Relaxed structures: Ti2Ru3Ni2Al3

One point defect at a time was put into Ti2Ru3Ni2Al3: Ti vacancy (next to 1 Al, 8 Ru and 5 Ti); Ni vacancy (next to 8 Al, 4 Ni and 2 Ru). The perfect cell has 40 atoms. Its lattice was held, and the atoms relaxed.

A neutral Ti vacancy (next to 1 Al, 8 Ru and 5 Ti) in Ti2Ru3Ni2Al3 (P4mm), 40-atom cell, relaxed in r2SCAN:
{"group": "I4mm", "cell": {"a": 6.052, "c": 28.983}, "sites": [["Al", "2a", 0, 0, 0.1026], ["Al", "2a", 0, 0, 0.1999], ["Al", "2a", 0, 0, 0.2977], ["Al", "2a", 0, 0, 0.6027], ["Al", "2a", 0, 0, 0.7001], ["Al", "2a", 0, 0, 0.7981], ["Al", "4b", 0, 0.5, 0.1029], ["Al", "4b", 0, 0.5, 0.1998], ["Al", "4b", 0, 0.5, 0.2968], ["Ni", "8c", 0.2484, 0.2484, 0.5529], ["Ni", "8c", 0.2497, 0.2497, 0.249], ["Ru", "8c", 0.2476, 0.2476, 0.3474], ["Ru", "8c", 0.2496, 0.2496, 0.4525], ["Ru", "8c", 0.2499, 0.2499, 0.6512], ["Ti", "2a", 0, 0, 0.0004], ["Ti", "2a", 0, 0, 0.4997], ["Ti", "2a", 0, 0, 0.8958], ["Ti", "4b", 0, 0.5, 0.0017], ["Ti", "4b", 0, 0.5, 0.3959]]}

A neutral Ti vacancy (next to 1 Al, 8 Ru and 5 Ti) in Ti2Ru3Ni2Al3 (P4mm), 40-atom cell, relaxed in PBEsol:
{"group": "I4mm", "cell": {"a": 6.029, "c": 28.878}, "sites": [["Al", "2a", 0, 0, 0.1021], ["Al", "2a", 0, 0, 0.2001], ["Al", "2a", 0, 0, 0.2979], ["Al", "2a", 0, 0, 0.6022], ["Al", "2a", 0, 0, 0.7003], ["Al", "2a", 0, 0, 0.7984], ["Al", "4b", 0, 0.5, 0.1024], ["Al", "4b", 0, 0.5, 0.1999], ["Al", "4b", 0, 0.5, 0.2971], ["Ni", "8c", 0.2485, 0.2485, 0.5525], ["Ni", "8c", 0.25, 0.25, 0.2492], ["Ru", "8c", 0.2471, 0.2471, 0.348], ["Ru", "8c", 0.2492, 0.2492, 0.4523], ["Ru", "8c", 0.2499, 0.2499, 0.6511], ["Ti", "2a", 0, 0, 0.0002], ["Ti", "2a", 0, 0, 0.4995], ["Ti", "2a", 0, 0, 0.8959], ["Ti", "4b", 0, 0.5, 0.0014], ["Ti", "4b", 0, 0.5, 0.3962]]}

A neutral Ni vacancy (next to 8 Al, 4 Ni and 2 Ru) in Ti2Ru3Ni2Al3 (P4mm), 40-atom cell, relaxed in r2SCAN:
{"group": "I4mm", "cell": {"a": 6.052, "c": 28.983}, "sites": [["Al", "8c", 0.2482, 0.2482, 0.5451], ["Al", "8c", 0.2491, 0.2491, 0.8534], ["Al", "8c", 0.2494, 0.2494, 0.4496], ["Ni", "2a", 0, 0, 0.3025], ["Ni", "2a", 0, 0, 0.803], ["Ni", "2a", 0, 0, 0.9986], ["Ni", "4b", 0, 0.5, 0.3029], ["Ni", "4b", 0, 0.5, 0.4985], ["Ru", "2a", 0, 0, 0.0964], ["Ru", "2a", 0, 0, 0.2026], ["Ru", "2a", 0, 0, 0.4003], ["Ru", "2a", 0, 0, 0.5975], ["Ru", "2a", 0, 0, 0.7029], ["Ru", "2a", 0, 0, 0.9013], ["Ru", "4b", 0, 0.5, 0.0962], ["Ru", "4b", 0, 0.5, 0.2026], ["Ru", "4b", 0, 0.5, 0.4018], ["Ti", "8c", 0.2497, 0.2497, 0.1464], ["Ti", "8c", 0.25, 0.25, 0.7535]]}

A neutral Ni vacancy (next to 8 Al, 4 Ni and 2 Ru) in Ti2Ru3Ni2Al3 (P4mm), 40-atom cell, relaxed in PBEsol:
{"group": "I4mm", "cell": {"a": 6.029, "c": 28.878}, "sites": [["Al", "8c", 0.2475, 0.2475, 0.5452], ["Al", "8c", 0.2483, 0.2483, 0.4499], ["Al", "8c", 0.2487, 0.2487, 0.853], ["Ni", "2a", 0, 0, 0.3022], ["Ni", "2a", 0, 0, 0.8028], ["Ni", "2a", 0, 0, 0.9987], ["Ni", "4b", 0, 0.5, 0.3027], ["Ni", "4b", 0, 0.5, 0.4987], ["Ru", "2a", 0, 0, 0.0967], ["Ru", "2a", 0, 0, 0.2025], ["Ru", "2a", 0, 0, 0.3998], ["Ru", "2a", 0, 0, 0.598], ["Ru", "2a", 0, 0, 0.7028], ["Ru", "2a", 0, 0, 0.9014], ["Ru", "4b", 0, 0.5, 0.0965], ["Ru", "4b", 0, 0.5, 0.2025], ["Ru", "4b", 0, 0.5, 0.4018], ["Ti", "8c", 0.2495, 0.2495, 0.1466], ["Ti", "8c", 0.25, 0.25, 0.2533]]}
